Monoclinic PtAgCu2 from first principles

This crystal was modelled from PtNiCu2 (C2/m; itself made from PtCu by substitution) by replacing Ni by Ag.

Method
PBEsol: plane-wave DFT (VASP), gave the structure
SevenNet-0: machine-learned potential, relaxed for itself

Computing times, on virtual CPUs of a shared server
Method | k-points | One run
PBEsol (VASP) | 14×14×8 | 4.8 min on 4 CPUs
LAK (VASP) | 14×14×8 | 9.3 min on 8 CPUs
SevenNet-0 | n/a | under 1 s on 1 CPU
One run is the wall time to compute the 4-atom cell from scratch, at fixed geometry with those k-points, plus any analysis of its bands, orbitals and charges, which differs between methods.

The plasma energy is the unscreened one, from the bands' slopes on the Fermi surface, which was sampled on a fine grid of its own, and not on the k-mesh. It is not the plasmon's energy, which is shifted by transitions between bands. Among metals that have been measured, Drude fits to optical data mostly come within 10% of such values for simple and noble metals. They are up to about 40% lower for transition metals and their compounds, and lower still for strongly correlated ones. The mean over directions is a root mean square. Spin-orbit coupling can matter with Pt: in tests on metals with 5d elements, it lowered the plasma energy by 5% typically and 17% at most. The product ρλ of resistivity and mean free path follows from the Fermi surface alone, which was sampled on a fine grid of its own, and not on the k-mesh. It assumes one mean free path λ for all electrons, and gives neither ρ nor λ by itself. The smaller it is, the less resistivity a thin film's or wire's surfaces add. As a guide to real films it is rough: among metals that have been measured, fits to resistivity against thickness match it for some, and are larger for most, at times tenfold. The mean over directions is a harmonic one. Spin-orbit coupling can matter with Pt: in tests on W and Pt, it raised ρλ by 10 to 25%.

Structure
The crystal is monoclinic (C2/m). Its primitive cell in extended XYZ format, in Å:
4
Lattice="4.2965 -1.3791 -0.0119 4.2965 1.3791 -0.0119 -0.8671 0 4.6695" pbc="T T T"
Ag -0.434 0 2.335
Cu 5.808 0 3.543
Cu 1.918 0 1.103
Pt 4.297 0 -0.012

Properties
Formation energy (eV/atom): PBEsol gives 0.005, SevenNet-0 gives −0.017
Volume per atom (Å³): PBEsol gives 13.83, SevenNet-0 gives 14.54
Drude plasma energy (mean over directions), in eV: PBEsol gives 6.28
Resistivity times mean free path, ρλ (mean over directions), in 10⁻¹⁶ Ω m²: PBEsol gives 9.82

It has no band gap in PBEsol, and the states at the Fermi level are mainly Pt d and Cu d.

Stability
At 0 K, SevenNet-0 finds a vibration that is very soft or unstable.